Relaxed structures: YSc2GaN4

In YSc2GaN4, every Ga atom was replaced by Al or In. Each began in the structure of YSc2GaN4, and the atoms and the lattice relaxed within its symmetry.

YSc2AlN4 (I-4m2), unstable to distortion according to a learned potential, relaxed in PBEsol (Quantum ESPRESSO):
{"group": "I-4m2", "cell": {"a": 4.542, "c": 8.898}, "sites": [["Al", "2d", 0, 0.5, 0.75], ["N", "4e", 0, 0, 0.2582], ["N", "4f", 0, 0.5, 0.5101], ["Sc", "2b", 0, 0, 0.5], ["Sc", "2c", 0, 0.5, 0.25], ["Y", "2a", 0, 0, 0]]}

YSc2InN4 (I-4m2), relaxed in PBEsol (Quantum ESPRESSO):
{"group": "I-4m2", "cell": {"a": 4.624, "c": 9.232}, "sites": [["In", "2d", 0, 0.5, 0.75], ["N", "4e", 0, 0, 0.2588], ["N", "4f", 0, 0.5, 0.0122], ["Sc", "2b", 0, 0, 0.5], ["Sc", "2c", 0, 0.5, 0.25], ["Y", "2a", 0, 0, 0]]}

YSc2InN4 (I-4m2), held on the lattice of YSc2GaN4, relaxed in PBEsol (Quantum ESPRESSO):
{"group": "I-4m2", "cell": {"a": 4.563, "c": 9.001}, "sites": [["In", "2d", 0, 0.5, 0.75], ["N", "4e", 0, 0, 0.2588], ["N", "4f", 0, 0.5, 0.0111], ["Sc", "2b", 0, 0, 0.5], ["Sc", "2c", 0, 0.5, 0.25], ["Y", "2a", 0, 0, 0]]}
